Relaxed structures: TaWMoN3

In TaWMoN3, one W atom in 4 was replaced by V, Zr or Hf. All runs used one cell of 24 atoms, in which the atoms and the lattice relaxed.

V substituting for W in TaWMoN3 (P3m1), 1 in 4, relaxed in PBEsol (VASP):
{"group": "P3m1", "cell": {"a": 5.741, "c": 8.496}, "sites": [["Mo", "1c", "2/3", "1/3", 0.5056], ["Mo", "3d", 0.1701, 0.3402, 0.5017], ["N", "1a", 0, 0, 0.3358], ["N", "1a", 0, 0, 0.6727], ["N", "1a", 0, 0, 0.9944], ["N", "3d", 0.5004, 0.0008, 0.9943], ["N", "3d", 0.5006, 0.0011, 0.3335], ["N", "3d", 0.5021, 0.0042, 0.6713], ["Ta", "1c", "2/3", "1/3", 0.164], ["Ta", "3d", 0.1671, 0.3342, 0.167], ["V", "1c", "2/3", "1/3", 0.8321], ["W", "3d", 0.167, 0.3339, 0.8307]]}

Zr substituting for W in TaWMoN3 (P3m1), 1 in 4, relaxed in PBEsol (VASP):
{"group": "P3m1", "cell": {"a": 5.799, "c": 8.547}, "sites": [["Mo", "1c", "2/3", "1/3", 0.5007], ["Mo", "3d", 0.1617, 0.3234, 0.5005], ["N", "1a", 0, 0, 0.332], ["N", "1a", 0, 0, 0.6769], ["N", "1a", 0, 0, 0.9961], ["N", "3d", 0.0011, 0.5005, 0.3343], ["N", "3d", 0.0058, 0.5029, 0.0006], ["N", "3d", 0.01, 0.505, 0.6633], ["Ta", "1c", "2/3", "1/3", 0.1687], ["Ta", "3d", 0.1675, 0.3349, 0.1684], ["W", "3d", 0.1661, 0.3322, 0.8316], ["Zr", "1c", "2/3", "1/3", 0.8301]]}

Hf substituting for W in TaWMoN3 (P3m1), 1 in 4, relaxed in PBEsol (VASP):
{"group": "P3m1", "cell": {"a": 5.791, "c": 8.544}, "sites": [["Hf", "1c", "2/3", "1/3", 0.8305], ["Mo", "1c", "2/3", "1/3", 0.5008], ["Mo", "3d", 0.1616, 0.3232, 0.5006], ["N", "1a", 0, 0, 0.3317], ["N", "1a", 0, 0, 0.6762], ["N", "1a", 0, 0, 0.996], ["N", "3d", 0.0013, 0.5007, 0.3344], ["N", "3d", 0.0036, 0.5018, 0.9994], ["N", "3d", 0.007, 0.5035, 0.6649], ["Ta", "1c", "2/3", "1/3", 0.1688], ["Ta", "3d", 0.1674, 0.3349, 0.168], ["W", "3d", 0.166, 0.3319, 0.8315]]}
